Relaxed structures: SrAcO2I

In SrAcO2I, a fraction x of the Ac atoms was replaced by Y. Every composition used one cell of 10 atoms with 2 of these sites, and the atoms and the lattice relaxed.

SrAcO2I (I4mm), relaxed in r2SCAN (VASP):
{"group": "I4mm", "cell": {"a": 4.307, "c": 13.919}, "sites": [["Ac", "2a", 0, 0, 0.3418], ["I", "2a", 0, 0, 0.668], ["O", "4b", 0, 0.5, 0.4177], ["Sr", "2a", 0, 0, 0.0014]]}

SrAcO2I (I4mm), relaxed in PBEsol (VASP):
{"group": "I4mm", "cell": {"a": 4.258, "c": 13.688}, "sites": [["Ac", "2a", 0, 0, 0.3398], ["I", "2a", 0, 0, 0.6693], ["O", "4b", 0, 0.5, 0.4176], ["Sr", "2a", 0, 0, 0.0023]]}

Sr2AcYO4I2 (Amm2), unstable to distortion according to a learned potential, relaxed in PBEsol (VASP):
{"group": "Amm2", "cell": {"a": 5.897, "b": 5.896, "c": 13.537}, "sites": [["Ac", "2a", 0, 0, 0.6652], ["I", "2a", 0, 0, 0.3311], ["I", "2b", 0.5, 0, 0.8301], ["O", "8f", 0.2559, 0.2443, 0.0859], ["Sr", "2a", 0, 0, 0.9973], ["Sr", "2b", 0.5, 0, 0.4964], ["Y", "2b", 0.5, 0, 0.1432]]}

Sr2AcYO4I2 (Amm2), unstable to distortion according to a learned potential, relaxed in HSE06 (VASP):
{"group": "Amm2", "cell": {"a": 5.954, "b": 5.953, "c": 13.886}, "sites": [["Ac", "2a", 0, 0, 0.6626], ["I", "2a", 0, 0, 0.3322], ["I", "2b", 0.5, 0, 0.8312], ["O", "8f", 0.2559, 0.2441, 0.0859], ["Sr", "2a", 0, 0, 0.9995], ["Sr", "2b", 0.5, 0, 0.4986], ["Y", "2b", 0.5, 0, 0.1392]]}

SrYO2I (I4mm), relaxed in r2SCAN (VASP):
{"group": "I4mm", "cell": {"a": 4.108, "c": 13.477}, "sites": [["I", "2a", 0, 0, 0.6725], ["O", "4b", 0, 0.5, 0.4098], ["Sr", "2a", 0, 0, 0.0037], ["Y", "2a", 0, 0, 0.3508]]}

SrYO2I (I4mm), relaxed in PBEsol (VASP):
{"group": "I4mm", "cell": {"a": 4.062, "c": 13.286}, "sites": [["I", "2a", 0, 0, 0.6746], ["O", "4b", 0, 0.5, 0.4096], ["Sr", "2a", 0, 0, 0.0043], ["Y", "2a", 0, 0, 0.3485]]}
